Trigonal PbGe2ZrTe5 from first principles

PbGe2ZrTe5 was modelled from PbGe2SnTe5 (P3m1; itself made from Ge2Sb2Te5 by substitution) by replacing Sn by Zr.

The geometry is from rev-vdW-DF2 (VASP, 500 eV cutoff) under symmetry constraints.

Computing times, on virtual CPUs of a shared server
Method | k-points | One run
rev-vdW-DF2 (VASP) | 8×8×2 | not given
MS2 (GPAW) | 8×8×2 | 11 min on 6 CPUs
One run is the wall time to compute the 9-atom cell from scratch, at fixed geometry with those k-points, plus any analysis of its bands, orbitals and charges, which differs between methods.

The density of states is a broadened average over interpolated bands, and can be 20% or more from the value at the Fermi level itself.

Formation energy (eV/atom): rev-vdW-DF2 gives −0.376
Volume per atom (Å³): rev-vdW-DF2 gives 30.33
Density of states at E_F (states/eV per atom): rev-vdW-DF2 gives 0.24

It has no band gap in rev-vdW-DF2, and the states at the Fermi level are mainly Zr d and Te p.

data_PbGe2ZrTe5
_symmetry_space_group_name_H-M 'P3m1'
_symmetry_Int_Tables_number 156
_cell_length_a 4.126
_cell_length_b 4.126
_cell_length_c 18.522
_cell_angle_alpha 90
_cell_angle_beta 90
_cell_angle_gamma 120
loop_
_atom_site_label
_atom_site_fract_x
_atom_site_fract_y
_atom_site_fract_z
Ge1 0.3333 0.6667 0.9034
Ge2 0.6667 0.3333 0.1046
Zr1 0 0 0.6842
Te1 0 0 0.9846
Te2 0.6667 0.3333 0.7804
Te3 0.3333 0.6667 0.1846
Te4 0.3333 0.6667 0.593
Te5 0.6667 0.3333 0.4309
Pb1 0 0 0.3343